Relaxed structures: In2B3N3As2

Hydrostatic pressure was applied to In2B3N3As2. The atoms and the lattice relaxed at each pressure.

In2B3N3As2 (R3m), unstable to distortion according to a learned potential, relaxed in rVV10:
{"group": "R3m", "cell": {"a": 3.062, "c": 50.011}, "sites": [["As", "3a", 0, 0, 0.3861], ["As", "3a", 0, 0, 0.5298], ["B", "3a", 0, 0, 0.1778], ["B", "3a", 0, 0, 0.4284], ["B", "3a", 0, 0, 0.8027], ["In", "3a", 0, 0, 0.5837], ["In", "3a", 0, 0, 0.983], ["N", "3a", 0, 0, 0.1471], ["N", "3a", 0, 0, 0.7727], ["N", "3a", 0, 0, 0.9387]]}

In2B3N3As2 (R3m), at 1.5 GPa, relaxed in r2SCAN+rVV10:
{"group": "R3m", "cell": {"a": 2.997, "c": 48.79}, "sites": [["As", "3a", 0, 0, 0.3848], ["As", "3a", 0, 0, 0.5305], ["B", "3a", 0, 0, 0.1781], ["B", "3a", 0, 0, 0.4276], ["B", "3a", 0, 0, 0.8025], ["In", "3a", 0, 0, 0.5843], ["In", "3a", 0, 0, 0.9839], ["N", "3a", 0, 0, 0.1469], ["N", "3a", 0, 0, 0.7718], ["N", "3a", 0, 0, 0.9396]]}

In2B3N3As2 (R3m), at 1.5 GPa, relaxed in rVV10:
{"group": "R3m", "cell": {"a": 3.047, "c": 49.53}, "sites": [["As", "3a", 0, 0, 0.3852], ["As", "3a", 0, 0, 0.53], ["B", "3a", 0, 0, 0.1777], ["B", "3a", 0, 0, 0.4278], ["B", "3a", 0, 0, 0.8024], ["In", "3a", 0, 0, 0.5842], ["In", "3a", 0, 0, 0.9842], ["N", "3a", 0, 0, 0.1469], ["N", "3a", 0, 0, 0.7721], ["N", "3a", 0, 0, 0.9395]]}

In2B3N3As2 (R3m), at 3 GPa, relaxed in r2SCAN+rVV10:
{"group": "R3m", "cell": {"a": 2.985, "c": 48.414}, "sites": [["As", "3a", 0, 0, 0.3841], ["As", "3a", 0, 0, 0.5306], ["B", "3a", 0, 0, 0.1781], ["B", "3a", 0, 0, 0.4272], ["B", "3a", 0, 0, 0.8023], ["In", "3a", 0, 0, 0.5846], ["In", "3a", 0, 0, 0.9848], ["N", "3a", 0, 0, 0.1467], ["N", "3a", 0, 0, 0.7714], ["N", "3a", 0, 0, 0.9402]]}

In2B3N3As2 (R3m), at 3 GPa, relaxed in rVV10:
{"group": "R3m", "cell": {"a": 3.032, "c": 49.177}, "sites": [["As", "3a", 0, 0, 0.4698], ["As", "3a", 0, 0, 0.6154], ["B", "3a", 0, 0, 0.1979], ["B", "3a", 0, 0, 0.5726], ["B", "3a", 0, 0, 0.8223], ["In", "3a", 0, 0, 0.0149], ["In", "3a", 0, 0, 0.4155], ["N", "3a", 0, 0, 0.0599], ["N", "3a", 0, 0, 0.2284], ["N", "3a", 0, 0, 0.8534]]}

In2B3N3As2 (R3m), at 4.5 GPa, relaxed in r2SCAN+rVV10:
{"group": "R3m", "cell": {"a": 2.974, "c": 48.085}, "sites": [["As", "3a", 0, 0, 0.4692], ["As", "3a", 0, 0, 0.6165], ["B", "3a", 0, 0, 0.1979], ["B", "3a", 0, 0, 0.5732], ["B", "3a", 0, 0, 0.8219], ["In", "3a", 0, 0, 0.0145], ["In", "3a", 0, 0, 0.4151], ["N", "3a", 0, 0, 0.0592], ["N", "3a", 0, 0, 0.229], ["N", "3a", 0, 0, 0.8535]]}

In2B3N3As2 (R3m), at 4.5 GPa, relaxed in rVV10:
{"group": "R3m", "cell": {"a": 3.018, "c": 48.887}, "sites": [["As", "3a", 0, 0, 0.4697], ["As", "3a", 0, 0, 0.6159], ["B", "3a", 0, 0, 0.198], ["B", "3a", 0, 0, 0.5729], ["B", "3a", 0, 0, 0.8223], ["In", "3a", 0, 0, 0.0142], ["In", "3a", 0, 0, 0.4153], ["N", "3a", 0, 0, 0.0594], ["N", "3a", 0, 0, 0.2287], ["N", "3a", 0, 0, 0.8535]]}

In2B3N3As2 (R3m), at 6 GPa, relaxed in r2SCAN+rVV10:
{"group": "R3m", "cell": {"a": 2.964, "c": 47.778}, "sites": [["As", "3a", 0, 0, 0.4691], ["As", "3a", 0, 0, 0.617], ["B", "3a", 0, 0, 0.1981], ["B", "3a", 0, 0, 0.5736], ["B", "3a", 0, 0, 0.8219], ["In", "3a", 0, 0, 0.0138], ["In", "3a", 0, 0, 0.4148], ["N", "3a", 0, 0, 0.0587], ["N", "3a", 0, 0, 0.2294], ["N", "3a", 0, 0, 0.8537]]}

In2B3N3As2 (R3m), at 6 GPa, relaxed in rVV10:
{"group": "R3m", "cell": {"a": 3.005, "c": 48.636}, "sites": [["As", "3a", 0, 0, 0.3837], ["As", "3a", 0, 0, 0.5304], ["B", "3a", 0, 0, 0.1777], ["B", "3a", 0, 0, 0.4268], ["B", "3a", 0, 0, 0.8018], ["In", "3a", 0, 0, 0.5849], ["In", "3a", 0, 0, 0.9863], ["N", "3a", 0, 0, 0.1463], ["N", "3a", 0, 0, 0.771], ["N", "3a", 0, 0, 0.9411]]}
